Crystal record: TaNbMo2C2 (P3m1)

This crystal was built from TaNbMo2C2 (P3m1; itself made from Nb2C by substitution) by rearranging the Nb and Mo atoms into a pattern of space group P3m1.

VASP relaxed the cell in LDA, with PBE PAW potentials (C, Nb_sv, Mo_sv, Ta_pv), a 520 eV cutoff, Gaussian smearing of 0.1 eV. A copy was also relaxed with the machine-learned potential PET-OMat-S.

Computing times, on virtual CPUs of a shared server
Method | k-points | One run
LDA (VASP) | 13×13×2 | not given
r2SCAN (Quantum ESPRESSO) | 13×13×2 | 7.7 min on 16 CPUs
PET-OMat-S | n/a | under 1 s on 1 CPU
One run is the wall time to compute the 12-atom cell from scratch, at fixed geometry with those k-points, plus any analysis of its bands, orbitals and charges, which differs between methods.

The density of states is a broadened average over interpolated bands, and can be 20% or more from the value at the Fermi level itself. The formation energy's elemental references include diamond-cubic C.

Method | Formation energy (eV/atom) | Volume per atom (Å³) | Bulk modulus (GPa) | Density of states within 0.4 eV of E_F (states/eV per atom)
LDA | −0.388 | 12.80 | n/a | 0.38
PET-OMat-S | −0.369 | 13.32 | 241 | n/a

It has no band gap in LDA, and the states at the Fermi level are mainly Mo d and Nb d.

At 0 K, PET-OMat-S finds no imaginary vibration in a supercell of 48 atoms. In LDA another ordering, of space group P3m1, lies 5 meV/atom lower.

data_TaNbMo2C2
_symmetry_space_group_name_H-M 'P3m1'
_symmetry_Int_Tables_number 156
_cell_length_a 3.065
_cell_length_b 3.065
_cell_length_c 18.87
_cell_angle_alpha 90
_cell_angle_beta 90
_cell_angle_gamma 120
loop_
_atom_site_label
_atom_site_fract_x
_atom_site_fract_y
_atom_site_fract_z
C1 0.3333 0.6667 0.0004
C2 0.3333 0.6667 0.5004
C3 0.3333 0.6667 0.251
C4 0.3333 0.6667 0.7514
Nb1 0 0 0.1857
Mo1 0 0 0.6913
Mo2 0.6667 0.3333 0.0603
Nb2 0.6667 0.3333 0.5663
Mo3 0.6667 0.3333 0.3105
Mo4 0.6667 0.3333 0.8121
Ta1 0 0 0.4355
Ta2 0 0 0.9351